Computed properties of SmAuO3 (Pm-3m)

SmAuO3 was built from LaCuO3 (Pm-3m) by replacing La by Sm, then replacing Cu by Au.

How was it computed?
PBEsol: plane-wave DFT (VASP), gave the structure
PET-OMat-S: machine-learned potential, relaxed for itself

Computing times, on virtual CPUs of a shared AMD EPYC server
Method | k-points | One run
PBEsol (VASP) | 10×10×10 | 1.9 min on 2 CPUs
TM (VASP) | 10×10×10 | 2.1 min on 8 CPUs
PET-OMat-S | n/a | under 1 s on 1 CPU
One run is the wall time to compute the 5-atom cell from scratch, at fixed geometry with those k-points, plus any analysis of its bands, orbitals and charges, which differs between methods.

A machine-learned potential finds that this structure, once disturbed, distorts and gains at least 498 meV per atom. PBEsol often misses the gap of magnetic compounds like this one. PBEsol: Without U the 4f levels lie too near the Fermi level. The density of states is a broadened average over interpolated bands, and can be 20% or more from the value at the Fermi level itself. The spins were started parallel, and another order may lie lower.

Where are the atoms?
The crystal is cubic (Pm-3m). Its primitive cell in fractional coordinates:
a, b, c = 4.056, 4.056, 4.056 Å; α, β, γ = 90°, 90°, 90°
O 0.5 0 0
O 0 0.5 0
O 0 0 0.5
Au 0 0 0
Sm 0.5 0.5 0.5

What does the calculation predict?
Property | PBEsol | PET-OMat-S
Formation energy (eV/atom) | −1.290 | n/a
Spin moment per atom (μB) | 1.09 | n/a
Volume per atom (Å³) | 13.34 | 14.07
Bulk modulus (GPa) | n/a | 144
Density of states at E_F (states/eV per atom) | 1.80 | n/a

It has no band gap in PBEsol, and the states at the Fermi level are mainly Sm f.

What is known of its stability?
At 0 K, PET-OMat-S finds it unstable, with imaginary vibration at the zone centre (down to 193i cm⁻¹).